Relaxed structures: TaCo2

In TaCo2, one Ta atom in 8 was replaced by Li, Pd or Re. All runs used one cell of 24 atoms, in which the atoms and the lattice relaxed.

Li substituting for Ta in TaCo2 (Fd-3m), 1 in 8, spin-polarized, relaxed in PBEsol:
{"group": "P-43m", "cell": {"a": 6.617}, "sites": [["Co", "4e", 0.3756, 0.3756, 0.3756], ["Co", "12i", 0.1268, 0.1268, 0.3766], ["Li", "1a", 0, 0, 0], ["Ta", "3c", 0, 0.5, 0.5], ["Ta", "4e", 0.2389, 0.2389, 0.7611]]}

Li substituting for Ta in TaCo2 (Fd-3m), 1 in 8, spin-polarized, relaxed in HSE06 (doubtful):
{"group": "P-43m", "cell": {"a": 6.844}, "sites": [["Co", "4e", 0.3712, 0.3712, 0.3712], ["Co", "12i", 0.1224, 0.1224, 0.3744], ["Li", "1a", 0, 0, 0], ["Ta", "3c", 0, 0.5, 0.5], ["Ta", "4e", 0.2399, 0.2399, 0.7601]]}

Pd substituting for Ta in TaCo2 (Fd-3m), 1 in 8, spin-polarized, relaxed in PBEsol:
{"group": "P-43m", "cell": {"a": 6.629}, "sites": [["Co", "4e", 0.3764, 0.3764, 0.3764], ["Co", "12i", 0.1281, 0.1281, 0.3779], ["Pd", "1a", 0, 0, 0], ["Ta", "3c", 0, 0.5, 0.5], ["Ta", "4e", 0.2385, 0.2385, 0.7615]]}

Re substituting for Ta in TaCo2 (Fd-3m), 1 in 8, spin-polarized, relaxed in PBEsol:
{"group": "P-43m", "cell": {"a": 6.624}, "sites": [["Co", "4e", 0.3763, 0.3763, 0.3763], ["Co", "12i", 0.1259, 0.1259, 0.3749], ["Re", "1a", 0, 0, 0], ["Ta", "3c", 0, 0.5, 0.5], ["Ta", "4e", 0.2405, 0.2405, 0.7595]]}

Re substituting for Ta in TaCo2 (Fd-3m), 1 in 8, spin-polarized, relaxed in HSE06 (doubtful):
{"group": "P-43m", "cell": {"a": 6.857}, "sites": [["Co", "4e", 0.3785, 0.3785, 0.3785], ["Co", "12i", 0.1287, 0.1287, 0.3783], ["Re", "1a", 0, 0, 0], ["Ta", "3c", 0, 0.5, 0.5], ["Ta", "4e", 0.2291, 0.2291, 0.7709]]}
